Relaxed structures: HfZrBi

In HfZrBi, one Bi atom in 8 was replaced by Mg or Pb. All runs used one cell of 24 atoms, in which the atoms and the lattice relaxed.

HfZrBi (Pnma), relaxed in HSE06:
{"group": "Pnma", "cell": {"a": 7.5, "b": 3.949, "c": 9.452}, "sites": [["Bi", "4c", 0.2146, 0.25, 0.3824], ["Hf", "4c", 0.1243, 0.25, 0.0735], ["Zr", "4c", 0.0761, 0.25, 0.6983]]}

Mg substituting for Bi in HfZrBi (Pnma), 1 in 8, relaxed in r2SCAN:
24
Lattice="0 -7.7279 0 7.6365 -3.8639 -0.0021 -0.0025 3.8639 9.533" pbc="T T T"
Hf 6.712 -8.709 0.728
Hf 6.712 -4.815 0.728
Bi 2.169 -4.84 1.099
Bi 2.169 -0.956 1.099
Zr 4.4 -6.762 1.884
Zr 4.389 -2.898 1.877
Zr 0.577 -6.762 2.896
Zr 0.586 -2.898 2.865
Bi 5.984 -8.685 3.661
Bi 5.984 -4.838 3.661
Hf 2.89 -4.832 4.028
Hf 2.89 -0.964 4.028
Hf 4.741 -2.898 5.5
Hf 4.729 -6.762 5.564
Bi 1.651 -2.898 5.869
Bi 1.636 0.966 5.871
Zr 7.072 -4.832 6.657
Zr 7.072 -0.964 6.657
Zr 3.244 -4.839 7.637
Zr 3.244 -0.957 7.637
Mg 5.454 -6.762 8.421
Bi 5.466 -2.898 8.426
Hf 0.892 -2.898 8.777
Hf 0.945 0.966 8.803

Mg substituting for Bi in HfZrBi (Pnma), 1 in 8, relaxed in PBEsol:
24
Lattice="0 -7.5836 0 7.5747 -3.7918 0.0017 0.0022 3.7918 9.5146" pbc="T T T"
Hf 6.678 -8.551 0.76
Hf 6.678 -4.72 0.76
Bi 2.183 -4.75 1.069
Bi 2.183 -0.938 1.069
Zr 4.387 -6.636 1.912
Zr 4.378 -2.844 1.908
Zr 0.601 -2.844 2.834
Zr 0.597 -6.636 2.873
Bi 5.968 -8.524 3.685
Bi 5.968 -4.747 3.685
Hf 2.892 -4.74 3.997
Hf 2.892 -0.948 3.997
Hf 4.689 -2.844 5.522
Hf 4.684 -6.636 5.578
Bi 1.602 -2.844 5.826
Bi 1.607 0.948 5.833
Zr 7 -4.729 6.664
Zr 7 -0.958 6.664
Zr 3.191 -4.738 7.593
Zr 3.191 -0.949 7.593
Mg 5.373 -6.636 8.436
Bi 5.397 -2.844 8.446
Hf 0.861 -2.844 8.735
Hf 0.922 0.948 8.757

Mg substituting for Bi in HfZrBi (Pnma), 1 in 8, relaxed in HSE06:
24
Lattice="0 -7.656 0 7.669 -3.828 -0.0023 -0.0027 3.828 9.5177" pbc="T T T"
Hf 6.729 -8.628 0.733
Hf 6.729 -4.77 0.733
Bi 2.131 -4.795 1.128
Bi 2.131 -0.947 1.128
Zr 4.377 -6.699 1.836
Zr 4.368 -2.871 1.836
Zr 0.542 -6.699 2.946
Zr 0.555 -2.871 2.914
Bi 5.964 -8.603 3.624
Bi 5.964 -4.795 3.624
Hf 2.885 -4.788 4.024
Hf 2.885 -0.954 4.024
Hf 4.775 -2.871 5.491
Hf 4.763 -6.699 5.556
Bi 1.707 -2.871 5.89
Bi 1.69 0.957 5.894
Zr 7.151 -4.782 6.586
Zr 7.151 -0.96 6.586
Zr 3.29 -4.797 7.664
Zr 3.29 -0.945 7.664
Mg 5.52 -6.699 8.373
Bi 5.534 -2.871 8.38
Hf 0.907 -2.871 8.759
Hf 0.956 0.957 8.791

Pb substituting for Bi in HfZrBi (Pnma), 1 in 8, relaxed in r2SCAN:
24
Lattice="0 -7.927 0 7.512 -3.9635 -0.0067 -0.0084 3.9635 9.4725" pbc="T T T"
Hf 6.582 -8.922 0.69
Hf 6.582 -4.95 0.69
Bi 2.162 -4.953 1.09
Bi 2.162 -0.992 1.09
Zr 4.342 -6.936 1.906
Zr 4.345 -2.973 1.888
Zr 0.591 -6.936 2.833
Zr 0.588 -2.973 2.83
Bi 5.918 -8.92 3.635
Bi 5.918 -4.952 3.635
Hf 2.829 -4.952 4.031
Hf 2.829 -0.993 4.031
Hf 4.68 -6.936 5.44
Hf 4.672 -2.973 5.435
Bi 1.587 -2.973 5.835
Bi 1.592 0.991 5.831
Zr 6.919 -4.95 6.639
Zr 6.919 -0.995 6.639
Zr 3.171 -4.964 7.57
Zr 3.171 -0.981 7.57
Pb 5.334 -6.936 8.37
Bi 5.335 -2.973 8.376
Hf 0.904 -2.973 8.77
Hf 0.911 0.991 8.765

Pb substituting for Bi in HfZrBi (Pnma), 1 in 8, relaxed in PBEsol:
24
Lattice="0 -7.7811 0 7.4623 -3.8906 -0.0073 -0.009 3.8906 9.4375" pbc="T T T"
Hf 6.553 -8.759 0.71
Hf 6.553 -4.858 0.71
Bi 2.165 -4.862 1.068
Bi 2.165 -0.973 1.068
Zr 4.32 -6.808 1.912
Zr 4.322 -2.918 1.894
Zr 0.594 -6.808 2.811
Zr 0.59 -2.918 2.806
Bi 5.896 -8.757 3.64
Bi 5.896 -4.86 3.64
Hf 2.823 -4.86 3.996
Hf 2.823 -0.975 3.996
Hf 4.638 -6.808 5.44
Hf 4.627 -2.918 5.436
Bi 1.556 -2.918 5.794
Bi 1.567 0.973 5.792
Zr 6.865 -4.855 6.623
Zr 6.865 -0.981 6.623
Zr 3.14 -4.869 7.528
Zr 3.14 -0.967 7.528
Pb 5.282 -6.808 8.355
Bi 5.283 -2.918 8.364
Hf 0.884 -2.918 8.717
Hf 0.891 0.973 8.712

Pb substituting for Bi in HfZrBi (Pnma), 1 in 8, relaxed in HSE06:
24
Lattice="0 -7.9271 0 7.4979 -3.9636 -0.0035 -0.0043 3.9636 9.4249" pbc="T T T"
Hf 6.558 -8.92 0.679
Hf 6.558 -4.953 0.679
Bi 2.138 -4.953 1.106
Bi 2.138 -0.992 1.106
Zr 4.315 -6.936 1.873
Zr 4.316 -2.973 1.856
Zr 0.571 -6.936 2.846
Zr 0.567 -2.973 2.843
Bi 5.887 -8.921 3.599
Bi 5.887 -4.952 3.599
Hf 2.812 -4.952 4.023
Hf 2.812 -0.994 4.023
Hf 4.686 -6.936 5.403
Hf 4.677 -2.973 5.4
Bi 1.607 -2.973 5.827
Bi 1.613 0.991 5.823
Zr 6.93 -4.949 6.58
Zr 6.93 -0.996 6.58
Zr 3.188 -4.963 7.559
Zr 3.188 -0.982 7.559
Pb 5.349 -6.936 8.31
Bi 5.351 -2.973 8.315
Hf 0.92 -2.973 8.737
Hf 0.926 0.991 8.732
